Relaxed structures: ZrWN2

In ZrWN2, every W atom was replaced by Ti, V or Nb. Each began in the structure of ZrWN2, and the atoms and the lattice relaxed within its symmetry.

ZrWN2 (P-6), relaxed in optB86b-vdW (VASP):
{"group": "P-6", "cell": {"a": 5.268, "c": 5.857}, "sites": [["N", "3j", 0.0155, 0.412, 0], ["N", "3k", 0.0161, 0.3895, 0.5], ["W", "1b", 0, 0, 0.5], ["W", "2h", "1/3", "2/3", 0.2496], ["Zr", "1a", 0, 0, 0], ["Zr", "2i", "2/3", "1/3", 0.2506]]}

ZrTiN2 (P-6), relaxed in r2SCAN (our DFT code):
{"group": "P-6", "cell": {"a": 5.282, "c": 5.863}, "sites": [["N", "3j", 0.0117, 0.4245, 0], ["N", "3k", 0.0132, 0.3844, 0.5], ["Ti", "1b", 0, 0, 0.5], ["Ti", "2h", "1/3", "2/3", 0.25], ["Zr", "1a", 0, 0, 0], ["Zr", "2i", "2/3", "1/3", 0.2516]]}

ZrTiN2 (P-6), relaxed in PBEsol (our DFT code):
{"group": "P-6", "cell": {"a": 5.246, "c": 5.815}, "sites": [["N", "3j", 0.0124, 0.424, 0], ["N", "3k", 0.0141, 0.3854, 0.5], ["Ti", "1b", 0, 0, 0.5], ["Ti", "2h", "1/3", "2/3", 0.2506], ["Zr", "1a", 0, 0, 0], ["Zr", "2i", "2/3", "1/3", 0.2516]]}

ZrTiN2 (P-6), relaxed in optB86b-vdW (VASP):
{"group": "P-6", "cell": {"a": 5.278, "c": 5.853}, "sites": [["N", "3j", 0.0119, 0.4239, 0], ["N", "3k", 0.0134, 0.3852, 0.5], ["Ti", "1b", 0, 0, 0.5], ["Ti", "2h", "1/3", "2/3", 0.2506], ["Zr", "1a", 0, 0, 0], ["Zr", "2i", "2/3", "1/3", 0.2516]]}

ZrVN2 (P-6), relaxed in PBEsol (our DFT code):
{"group": "P-6", "cell": {"a": 5.145, "c": 5.704}, "sites": [["N", "3j", 0.02, 0.4226, 0], ["N", "3k", 0.0239, 0.3796, 0.5], ["V", "1b", 0, 0, 0.5], ["V", "2h", "1/3", "2/3", 0.2524], ["Zr", "1a", 0, 0, 0], ["Zr", "2i", "2/3", "1/3", 0.2515]]}

ZrVN2 (P-6), relaxed in optB86b-vdW (VASP):
{"group": "P-6", "cell": {"a": 5.179, "c": 5.748}, "sites": [["N", "3j", 0.0189, 0.4212, 0], ["N", "3k", 0.0227, 0.3792, 0.5], ["V", "1b", 0, 0, 0.5], ["V", "2h", "1/3", "2/3", 0.2526], ["Zr", "1a", 0, 0, 0], ["Zr", "2i", "2/3", "1/3", 0.2514]]}

ZrNbN2 (P-6), relaxed in r2SCAN (our DFT code):
{"group": "P-6", "cell": {"a": 5.343, "c": 5.959}, "sites": [["N", "3j", 0.0095, 0.4072, 0], ["N", "3k", 0.0108, 0.3897, 0.5], ["Nb", "1b", 0, 0, 0.5], ["Nb", "2h", "1/3", "2/3", 0.2502], ["Zr", "1a", 0, 0, 0], ["Zr", "2i", "2/3", "1/3", 0.2495]]}

ZrNbN2 (P-6), relaxed in PBEsol (our DFT code):
{"group": "P-6", "cell": {"a": 5.31, "c": 5.905}, "sites": [["N", "3j", 0.0098, 0.4079, 0], ["N", "3k", 0.011, 0.3905, 0.5], ["Nb", "1b", 0, 0, 0.5], ["Nb", "2h", "1/3", "2/3", 0.2502], ["Zr", "1a", 0, 0, 0], ["Zr", "2i", "2/3", "1/3", 0.2497]]}

ZrNbN2 (P-6), relaxed in optB86b-vdW (VASP):
{"group": "P-6", "cell": {"a": 5.351, "c": 5.968}, "sites": [["N", "3j", 0.0075, 0.4052, 0], ["N", "3k", 0.0084, 0.3906, 0.5], ["Nb", "1b", 0, 0, 0.5], ["Nb", "2h", "1/3", "2/3", 0.2504], ["Zr", "1a", 0, 0, 0], ["Zr", "2i", "2/3", "1/3", 0.2496]]}

ZrNbN2 (P-6), held on the lattice of ZrWN2, relaxed in r2SCAN (our DFT code):
{"group": "P-6", "cell": {"a": 5.266, "c": 5.855}, "sites": [["N", "3j", 0.0094, 0.4085, 0], ["N", "3k", 0.0105, 0.3915, 0.5], ["Nb", "1b", 0, 0, 0.5], ["Nb", "2h", "1/3", "2/3", 0.2504], ["Zr", "1a", 0, 0, 0], ["Zr", "2i", "2/3", "1/3", 0.2498]]}

ZrNbN2 (P-6), held on the lattice of ZrWN2, relaxed in PBEsol (our DFT code):
{"group": "P-6", "cell": {"a": 5.237, "c": 5.819}, "sites": [["N", "3j", 0.0096, 0.409, 0], ["N", "3k", 0.0106, 0.392, 0.5], ["Nb", "1b", 0, 0, 0.5], ["Nb", "2h", "1/3", "2/3", 0.2503], ["Zr", "1a", 0, 0, 0], ["Zr", "2i", "2/3", "1/3", 0.25]]}

ZrNbN2 (P-6), held on the lattice of ZrWN2, relaxed in optB86b-vdW (VASP):
{"group": "P-6", "cell": {"a": 5.268, "c": 5.857}, "sites": [["N", "3j", 0.0073, 0.4064, 0], ["N", "3k", 0.008, 0.3924, 0.5], ["Nb", "1b", 0, 0, 0.5], ["Nb", "2h", "1/3", "2/3", 0.2506], ["Zr", "1a", 0, 0, 0], ["Zr", "2i", "2/3", "1/3", 0.2499]]}
